Relaxed structures: NaCd4As3

In NaCd4As3, one Cd atom in 16 (3-fold site) was replaced by Mg, Al or Hg. All runs used one cell of 32 atoms, in which the atoms and the lattice relaxed.

Mg substituting for Cd (3-fold site) in NaCd4As3 (R-3m), 1 in 16, relaxed in r2SCAN:
{"group": "R3m", "cell": {"a": 8.944, "c": 33.958}, "sites": [["As", "3a", 0, 0, 0.2796], ["As", "3a", 0, 0, 0.4956], ["As", "3a", 0, 0, 0.7204], ["As", "9b", 0.0053, 0.5026, 0.5025], ["As", "9b", 0.1686, 0.3373, 0.6132], ["As", "9b", 0.1725, 0.3449, 0.0556], ["Cd", "3a", 0, 0, 0.2012], ["Cd", "3a", 0, 0, 0.6076], ["Cd", "3a", 0, 0, 0.7988], ["Cd", "9b", 0.0231, 0.5115, 0.2015], ["Cd", "9b", 0.0258, 0.5129, 0.7999], ["Cd", "9b", 0.1672, 0.3345, 0.9253], ["Cd", "9b", 0.1686, 0.3372, 0.7304], ["Mg", "3a", 0, 0, 0.4143], ["Na", "3a", 0, 0, 0.9984], ["Na", "9b", 0.0176, 0.5088, 0.9995]]}

Mg substituting for Cd (3-fold site) in NaCd4As3 (R-3m), 1 in 16, relaxed in PBEsol:
{"group": "R3m", "cell": {"a": 8.881, "c": 33.451}, "sites": [["As", "3a", 0, 0, 0.003], ["As", "3a", 0, 0, 0.2226], ["As", "3a", 0, 0, 0.7833], ["As", "9b", 0.005, 0.5025, 0.2188], ["As", "9b", 0.0099, 0.5049, 0.778], ["As", "9b", 0.1722, 0.3443, 0.3321], ["Cd", "3a", 0, 0, 0.3017], ["Cd", "3a", 0, 0, 0.7039], ["Cd", "3a", 0, 0, 0.8937], ["Cd", "9b", 0.0015, 0.5008, 0.0996], ["Cd", "9b", 0.1671, 0.3341, 0.2425], ["Cd", "9b", 0.1765, 0.353, 0.6312], ["Cd", "9b", 0.1767, 0.3534, 0.0327], ["Mg", "3a", 0, 0, 0.0855], ["Na", "3a", 0, 0, 0.4993], ["Na", "9b", 0.1752, 0.3505, 0.8339]]}

Al substituting for Cd (3-fold site) in NaCd4As3 (R-3m), 1 in 16, relaxed in r2SCAN:
{"group": "R3m", "cell": {"a": 8.943, "c": 33.804}, "sites": [["Al", "3a", 0, 0, 0.0854], ["As", "3a", 0, 0, 0.0081], ["As", "3a", 0, 0, 0.2206], ["As", "3a", 0, 0, 0.7827], ["As", "9b", 0.0031, 0.5016, 0.2216], ["As", "9b", 0.0219, 0.5109, 0.7769], ["As", "9b", 0.1709, 0.3419, 0.3325], ["Cd", "3a", 0, 0, 0.2998], ["Cd", "3a", 0, 0, 0.7022], ["Cd", "3a", 0, 0, 0.8931], ["Cd", "9b", 0.002, 0.501, 0.9079], ["Cd", "9b", 0.1679, 0.3358, 0.43], ["Cd", "9b", 0.1758, 0.3515, 0.6339], ["Cd", "9b", 0.1794, 0.3588, 0.0314], ["Na", "3a", 0, 0, 0.503], ["Na", "9b", 0.1727, 0.3454, 0.8342]]}

Al substituting for Cd (3-fold site) in NaCd4As3 (R-3m), 1 in 16, relaxed in PBEsol:
{"group": "R3m", "cell": {"a": 8.878, "c": 33.343}, "sites": [["Al", "3a", 0, 0, 0.0853], ["As", "3a", 0, 0, 0.0072], ["As", "3a", 0, 0, 0.2214], ["As", "3a", 0, 0, 0.7849], ["As", "9b", 0.0042, 0.5021, 0.2206], ["As", "9b", 0.0202, 0.5101, 0.7772], ["As", "9b", 0.173, 0.3459, 0.3328], ["Cd", "3a", 0, 0, 0.3013], ["Cd", "3a", 0, 0, 0.7038], ["Cd", "3a", 0, 0, 0.8937], ["Cd", "9b", 0.0011, 0.5005, 0.909], ["Cd", "9b", 0.1687, 0.3375, 0.4284], ["Cd", "9b", 0.1761, 0.3523, 0.6334], ["Cd", "9b", 0.1788, 0.3576, 0.0311], ["Na", "3a", 0, 0, 0.5011], ["Na", "9b", 0.1727, 0.3453, 0.8345]]}

Hg substituting for Cd (3-fold site) in NaCd4As3 (R-3m), 1 in 16, relaxed in r2SCAN:
{"group": "R3m", "cell": {"a": 8.963, "c": 34.026}, "sites": [["As", "3a", 0, 0, 0.0047], ["As", "3a", 0, 0, 0.22], ["As", "3a", 0, 0, 0.7781], ["As", "9b", 0.004, 0.502, 0.779], ["As", "9b", 0.0063, 0.5031, 0.221], ["As", "9b", 0.168, 0.3361, 0.3312], ["Cd", "3a", 0, 0, 0.0888], ["Cd", "3a", 0, 0, 0.2987], ["Cd", "3a", 0, 0, 0.6995], ["Cd", "9b", 0.0015, 0.5008, 0.1005], ["Cd", "9b", 0.0034, 0.5017, 0.9084], ["Cd", "9b", 0.179, 0.358, 0.0342], ["Cd", "9b", 0.1799, 0.3599, 0.6322], ["Hg", "3a", 0, 0, 0.8885], ["Na", "3a", 0, 0, 0.5012], ["Na", "9b", 0.1743, 0.3487, 0.8337]]}

Hg substituting for Cd (3-fold site) in NaCd4As3 (R-3m), 1 in 16, relaxed in PBEsol:
{"group": "R3m", "cell": {"a": 8.896, "c": 33.499}, "sites": [["As", "3a", 0, 0, 0.2183], ["As", "3a", 0, 0, 0.7781], ["As", "3a", 0, 0, 0.9961], ["As", "9b", 0.0076, 0.5038, 0.001], ["As", "9b", 0.1682, 0.3363, 0.5539], ["As", "9b", 0.1704, 0.3408, 0.1135], ["Cd", "3a", 0, 0, 0.298], ["Cd", "3a", 0, 0, 0.6987], ["Cd", "3a", 0, 0, 0.9112], ["Cd", "9b", 0.0003, 0.5001, 0.903], ["Cd", "9b", 0.0186, 0.5093, 0.2996], ["Cd", "9b", 0.0235, 0.5117, 0.7015], ["Cd", "9b", 0.1676, 0.3352, 0.4238], ["Hg", "3a", 0, 0, 0.1111], ["Na", "3a", 0, 0, 0.5005], ["Na", "9b", 0.0153, 0.5077, 0.4998]]}
